Magnetic moments of Ca7Fe4Pb13 (P4/m)

The starting structure is that of Ca7Ni4Sn13 (P4/m), with Ni replaced by Fe, and Sn replaced by Pb.

Method
VASP relaxed the atoms and the lattice in PBE, with PBE PAW potentials (Ca_pv, Fe_pv, Pb_d), a 520 eV cutoff, Gaussian smearing of 0.1 eV and 2×2×6 k-points along the computed cell's own vectors. The spins are collinear and spin–orbit coupling is left out, so no moment has an orbital part. An atom's moment is the part within a sphere round it, so the atoms' moments needn't add up to the cell's. In a test, such moments on V to Ni lay typically 0.2 to 0.4 μB from measured ordered moments. In a test, a search of spin orders like the one below ended with antiparallel spins for three in four known antiferromagnets, and with parallel ones for seven in eight ferromagnets.

Computing times, on virtual CPUs of a shared Intel Xeon server
Method | k-points | Work | Runs | Total CPU time
PBE (VASP) | 2×2×6 | 1 cell of 24 atoms, relaxed | 5 | 9.3 h
A total includes any relaxation, mostly from another method's geometry, and further runs for band edges, spin states, other properties or references, whose cells and meshes can differ.

The PBE formation energy is against the pure elements, each relaxed by the same method, and has no fitted corrections. In a test on known compounds, such values lay typically 0.05 eV per atom from measured enthalpies, and over 0.18 in one case of ten. It doesn't show whether the crystal is stable against other compounds.

Results
Net spin moment of the 24-atom cell: PBE gives 8.72 μB
Formation energy: PBE gives −0.136 eV/atom
Volume: PBE gives 27.89 Å³ per atom

In PBE the state given has parallel spins, and no gap or one of under 0.1 eV. Its spins started with sizes of 3 μB on Fe. The crystal was first relaxed from a start with parallel spins, and two other patterns of signs were then tried at that geometry. The first state is the one given. The nearest other had antiparallel spins that don't cancel, with a net moment of 4.20 μB for this cell, and lay 35 meV per atom of Fe above it. An order that wasn't tried may lie lower. The relaxation kept the symmetry of the atoms and their starting spins. Any distortions of under 0.02 Å were then averaged out.

Structure
The crystal is tetragonal, P4/m (No. 83), with a = 11.810 Å, c = 4.799 Å. These and the sites are of the conventional cell, and the computed one has 24 atoms.

Element | Site | Position | Spin moment in PBE (μB)
Ca | 4j | 0.1758, 0.1594, 0 | 0.00
Ca | 1d | 1/2, 1/2, 1/2 | −0.06
Ca | 2e | 0, 1/2, 0 | −0.01
Fe | 4k | 0.2256, 0.3795, 1/2 | 2.28
Pb | 4k | 0.0261, 0.2827, 1/2 | −0.03
Pb | 4k | 0.3914, 0.2155, 1/2 | −0.03
Pb | 4j | 0.3085, 0.4192, 0 | −0.04
Pb | 1b | 0, 0, 1/2 | 0.01